Relaxed structures: Sr2HfTiO6

One point defect at a time was put into Sr2HfTiO6: Hf vacancy; Ti-on-Hf antisite; Hf-on-Ti antisite. The perfect cell has 40 atoms. Its lattice was held, and the atoms relaxed.

A neutral Hf vacancy in Sr2HfTiO6 (I4/m), 40-atom cell, spin-polarized, relaxed in PBE (VASP):
{"group": "I4/m", "cell": {"a": 8.019, "c": 16.242}, "sites": [["Hf", "2b", 0, 0, 0.5], ["Hf", "4d", 0, 0.5, 0.25], ["O", "4e", 0, 0, 0.1366], ["O", "4e", 0, 0, 0.3739], ["O", "8g", 0, 0.5, 0.1228], ["O", "8h", 0.0242, 0.2651, 0], ["O", "8h", 0.0288, 0.2558, 0.5], ["O", "16i", 0.0434, 0.7552, 0.2515], ["Sr", "16i", 0.2327, 0.764, 0.1187], ["Ti", "4c", 0, 0.5, 0], ["Ti", "4e", 0, 0, 0.2539]]}

A neutral Hf-on-Ti antisite in Sr2HfTiO6 (I4/m), 40-atom cell, relaxed in PBE (VASP):
{"group": "I4/m", "cell": {"a": 8.019, "c": 16.242}, "sites": [["Hf", "2b", 0, 0, 0.5], ["Hf", "4c", 0, 0.5, 0], ["Hf", "4e", 0, 0, 0.249], ["O", "4e", 0, 0, 0.1213], ["O", "4e", 0, 0, 0.3739], ["O", "8g", 0, 0.5, 0.1281], ["O", "8h", 0.0476, 0.7564, 0], ["O", "8h", 0.0547, 0.7495, 0.5], ["O", "16i", 0.0376, 0.2562, 0.2487], ["Sr", "16i", 0.2468, 0.753, 0.1266], ["Ti", "2a", 0, 0, 0], ["Ti", "4d", 0, 0.5, 0.25]]}
